Relaxed structures: ZrTiSeS5

In a sheet of ZrTiSeS5, a fraction x of the S atoms was replaced by O. Every composition used one cell of 8 atoms with 5 of these sites, and the atoms and the in-plane lattice relaxed.

A sheet of ZrTiSeS5, relaxed in PBEsol (VASP):
8
Lattice="4.9828 0 0 0 3.518 0 0 0 19.0507" pbc="T T F"
Se 2.195 1.759 6.483
S 4.373 1.759 6.849
Ti 3.255 0 8.175
S 0.772 0 9.029
S 3.245 1.759 9.931
Zr 0.758 1.759 10.902
S 1.804 0 12.473
S 4.708 0 12.49

A sheet of ZrTiSeS3O2, relaxed in PBEsol (VASP):
8
Lattice="4.8235 0 0 0 3.3928 0 0 0 18.7519" pbc="T T F"
Se 2.234 1.696 6.398
O 3.989 1.696 7.021
Ti 3.225 0 8.026
S 0.774 0 8.892
S 3.175 1.696 9.841
Zr 0.768 1.696 10.839
O 1.548 0 11.961
S 4.722 0 12.494

A sheet of ZrTiSeS2O3, unstable to distortion according to a learned potential, relaxed in PBEsol (VASP):
8
Lattice="4.8064 0 0 0 3.2931 0 0 0 18.5155" pbc="T T F"
Se 2.525 1.647 6.444
O 4.292 1.647 6.96
Ti 3.529 0 8.133
S 1.095 0 8.878
O 3.468 1.647 9.388
Zr 0.317 1.647 10.62
O 4.197 0 11.643
S 0.939 0 12.441

A sheet of ZrTiSeSO4, relaxed in PBEsol (VASP):
8
Lattice="3.9636 0 0 0 3.2376 0 0 0 18.2791" pbc="T T F"
Se 1.393 1.619 6.476
O 3.54 1.619 6.98
Ti 2.641 0 8.083
O 0.66 0 8.861
O 2.6 1.619 9.375
Zr 0.634 1.619 10.282
O 3.793 0 11.492
S 1.531 0 11.994

A sheet of ZrTiSeO5, relaxed in PBEsol (VASP):
8
Lattice="3.9631 0 0 0 3.1797 0 0 0 18.1609" pbc="T T F"
Se 1.403 1.59 6.465
O 3.549 1.59 6.965
Ti 2.658 0 8.077
O 0.663 0 8.834
O 2.624 1.59 9.405
Zr 0.649 1.59 10.295
O 1.383 0 11.518
O 3.86 0 11.503
